Relaxed structures: Sc3GaAlN5

In Sc3GaAlN5, every Sc atom was replaced by Y or Lu. Each began in the structure of Sc3GaAlN5, and the atoms and the lattice relaxed within its symmetry.

Sc3GaAlN5 (I4mm), relaxed in MS-B86bl (VASP):
{"group": "I4mm", "cell": {"a": 3.131, "c": 21.974}, "sites": [["Al", "2a", 0, 0, 0.6006], ["Ga", "2a", 0, 0, 0.7993], ["N", "2a", 0, 0, 0.1006], ["N", "2a", 0, 0, 0.2989], ["N", "2a", 0, 0, 0.5052], ["N", "2a", 0, 0, 0.6958], ["N", "2a", 0, 0, 0.8984], ["Sc", "2a", 0, 0, 0.004], ["Sc", "2a", 0, 0, 0.1988], ["Sc", "2a", 0, 0, 0.3984]]}

Y3GaAlN5 (I4mm), unstable to distortion according to a learned potential, relaxed in PBEsol (our DFT code):
{"group": "I4mm", "cell": {"a": 3.268, "c": 23.954}, "sites": [["Al", "2a", 0, 0, 0.6072], ["Ga", "2a", 0, 0, 0.808], ["N", "2a", 0, 0, 0.1008], ["N", "2a", 0, 0, 0.2987], ["N", "2a", 0, 0, 0.4982], ["N", "2a", 0, 0, 0.6867], ["N", "2a", 0, 0, 0.8909], ["Y", "2a", 0, 0, 0.009], ["Y", "2a", 0, 0, 0.2009], ["Y", "2a", 0, 0, 0.3996]]}

Y3GaAlN5 (I4mm), unstable to distortion according to a learned potential, relaxed in MS-B86bl (VASP):
{"group": "I4mm", "cell": {"a": 3.292, "c": 24.401}, "sites": [["Al", "2a", 0, 0, 0.6088], ["Ga", "2a", 0, 0, 0.8087], ["N", "2a", 0, 0, 0.101], ["N", "2a", 0, 0, 0.2982], ["N", "2a", 0, 0, 0.4966], ["N", "2a", 0, 0, 0.6865], ["N", "2a", 0, 0, 0.8898], ["Y", "2a", 0, 0, 0.0098], ["Y", "2a", 0, 0, 0.2012], ["Y", "2a", 0, 0, 0.3992]]}

Y3GaAlN5 (I4mm), unstable to distortion according to a learned potential, relaxed in HSE06 (our DFT code):
{"group": "I4mm", "cell": {"a": 3.269, "c": 24.135}, "sites": [["Al", "2a", 0, 0, 0.6087], ["Ga", "2a", 0, 0, 0.8083], ["N", "2a", 0, 0, 0.1011], ["N", "2a", 0, 0, 0.2982], ["N", "2a", 0, 0, 0.4975], ["N", "2a", 0, 0, 0.6869], ["N", "2a", 0, 0, 0.8898], ["Y", "2a", 0, 0, 0.0095], ["Y", "2a", 0, 0, 0.2007], ["Y", "2a", 0, 0, 0.3993]]}

Lu3GaAlN5 (I4mm), unstable to distortion according to a learned potential, relaxed in PBEsol (our DFT code):
{"group": "I4mm", "cell": {"a": 3.221, "c": 22.693}, "sites": [["Al", "2a", 0, 0, 0.6022], ["Ga", "2a", 0, 0, 0.8035], ["Lu", "2a", 0, 0, 0.006], ["Lu", "2a", 0, 0, 0.1993], ["Lu", "2a", 0, 0, 0.3993], ["N", "2a", 0, 0, 0.1002], ["N", "2a", 0, 0, 0.2992], ["N", "2a", 0, 0, 0.5043], ["N", "2a", 0, 0, 0.6906], ["N", "2a", 0, 0, 0.8954]]}

Lu3GaAlN5 (I4mm), unstable to distortion according to a learned potential, relaxed in MS-B86bl (VASP):
{"group": "I4mm", "cell": {"a": 3.254, "c": 23.047}, "sites": [["Al", "2a", 0, 0, 0.603], ["Ga", "2a", 0, 0, 0.8041], ["Lu", "2a", 0, 0, 0.0077], ["Lu", "2a", 0, 0, 0.1997], ["Lu", "2a", 0, 0, 0.3996], ["N", "2a", 0, 0, 0.1003], ["N", "2a", 0, 0, 0.2989], ["N", "2a", 0, 0, 0.5035], ["N", "2a", 0, 0, 0.689], ["N", "2a", 0, 0, 0.8941]]}

Lu3GaAlN5 (I4mm), unstable to distortion according to a learned potential, relaxed in HSE06 (our DFT code):
{"group": "I4mm", "cell": {"a": 3.249, "c": 22.708}, "sites": [["Al", "2a", 0, 0, 0.6027], ["Ga", "2a", 0, 0, 0.8021], ["Lu", "2a", 0, 0, 0.0066], ["Lu", "2a", 0, 0, 0.1991], ["Lu", "2a", 0, 0, 0.398], ["N", "2a", 0, 0, 0.1008], ["N", "2a", 0, 0, 0.2988], ["N", "2a", 0, 0, 0.5058], ["N", "2a", 0, 0, 0.6921], ["N", "2a", 0, 0, 0.894]]}

Lu3GaAlN5 (I4mm), held on the lattice of Sc3GaAlN5, relaxed in r2SCAN (our DFT code):
{"group": "I4mm", "cell": {"a": 3.104, "c": 21.798}, "sites": [["Al", "2a", 0, 0, 0.6013], ["Ga", "2a", 0, 0, 0.8], ["Lu", "2a", 0, 0, 0.0041], ["Lu", "2a", 0, 0, 0.1997], ["Lu", "2a", 0, 0, 0.3989], ["N", "2a", 0, 0, 0.1006], ["N", "2a", 0, 0, 0.2992], ["N", "2a", 0, 0, 0.5065], ["N", "2a", 0, 0, 0.6942], ["N", "2a", 0, 0, 0.8956]]}

Lu3GaAlN5 (I4mm), held on the lattice of Sc3GaAlN5, relaxed in PBEsol (our DFT code):
{"group": "I4mm", "cell": {"a": 3.088, "c": 21.75}, "sites": [["Al", "2a", 0, 0, 0.6011], ["Ga", "2a", 0, 0, 0.8002], ["Lu", "2a", 0, 0, 0.0039], ["Lu", "2a", 0, 0, 0.2], ["Lu", "2a", 0, 0, 0.3992], ["N", "2a", 0, 0, 0.1005], ["N", "2a", 0, 0, 0.2994], ["N", "2a", 0, 0, 0.5057], ["N", "2a", 0, 0, 0.6938], ["N", "2a", 0, 0, 0.8961]]}

Lu3GaAlN5 (I4mm), held on the lattice of Sc3GaAlN5, relaxed in MS-B86bl (VASP):
{"group": "I4mm", "cell": {"a": 3.131, "c": 21.97}, "sites": [["Al", "2a", 0, 0, 0.6011], ["Ga", "2a", 0, 0, 0.8007], ["Lu", "2a", 0, 0, 0.004], ["Lu", "2a", 0, 0, 0.1999], ["Lu", "2a", 0, 0, 0.3992], ["N", "2a", 0, 0, 0.1004], ["N", "2a", 0, 0, 0.2995], ["N", "2a", 0, 0, 0.506], ["N", "2a", 0, 0, 0.6935], ["N", "2a", 0, 0, 0.8958]]}

Lu3GaAlN5 (I4mm), held on the lattice of Sc3GaAlN5, relaxed in HSE06 (our DFT code):
{"group": "I4mm", "cell": {"a": 3.097, "c": 21.745}, "sites": [["Al", "2a", 0, 0, 0.6015], ["Ga", "2a", 0, 0, 0.7992], ["Lu", "2a", 0, 0, 0.0042], ["Lu", "2a", 0, 0, 0.1997], ["Lu", "2a", 0, 0, 0.3983], ["N", "2a", 0, 0, 0.1008], ["N", "2a", 0, 0, 0.2991], ["N", "2a", 0, 0, 0.5067], ["N", "2a", 0, 0, 0.6951], ["N", "2a", 0, 0, 0.8954]]}
